Relaxed structures: ZrTa2WC4

Biaxial strain was applied to ZrTa2WC4 in the (010) plane. Positive strain is tensile. Indices refer to the conventional cell of the ordered crystal (Cmmm). On the tetragonal axes of the simpler crystal in which W and Zr aren't told apart, (010) is of the type {001}. The atoms and the rest of the lattice relaxed, so that the only stress is the imposed one.

ZrTa2WC4 (Cmmm), +1% biaxial strain in the (010) plane, relaxed in PBE (GPAW):
{"group": "Cmmm", "cell": {"a": 6.424, "b": 8.962, "c": 3.213}, "sites": [["C", "4h", 0.2393, 0.5, 0.5], ["C", "4i", 0, 0.2549, 0], ["Ta", "4f", 0.25, 0.25, 0.5], ["W", "2b", 0, 0.5, 0], ["Zr", "2a", 0, 0, 0]]}

ZrTa2WC4 (Cmmm), +2% biaxial strain in the (010) plane, relaxed in PBE (GPAW):
{"group": "Cmmm", "cell": {"a": 6.487, "b": 8.936, "c": 3.245}, "sites": [["C", "4h", 0.2391, 0.5, 0.5], ["C", "4i", 0, 0.2549, 0], ["Ta", "4f", 0.25, 0.25, 0.5], ["W", "2b", 0, 0.5, 0], ["Zr", "2a", 0, 0, 0]]}

ZrTa2WC4 (Cmmm), +3% biaxial strain in the (010) plane, relaxed in PBE (GPAW):
{"group": "Cmmm", "cell": {"a": 6.551, "b": 8.91, "c": 3.277}, "sites": [["C", "4h", 0.2388, 0.5, 0.5], ["C", "4i", 0, 0.255, 0], ["Ta", "4f", 0.25, 0.25, 0.5], ["W", "2b", 0, 0.5, 0], ["Zr", "2a", 0, 0, 0]]}

ZrTa2WC4 (Cmmm), +3% biaxial strain in the (010) plane, other dimensions held, relaxed in PBE (GPAW):
{"group": "Cmmm", "cell": {"a": 6.551, "b": 8.99, "c": 3.277}, "sites": [["C", "4h", 0.2388, 0.5, 0.5], ["C", "4i", 0, 0.2551, 0], ["Ta", "4f", 0.25, 0.25, 0.5], ["W", "2b", 0, 0.5, 0], ["Zr", "2a", 0, 0, 0]]}
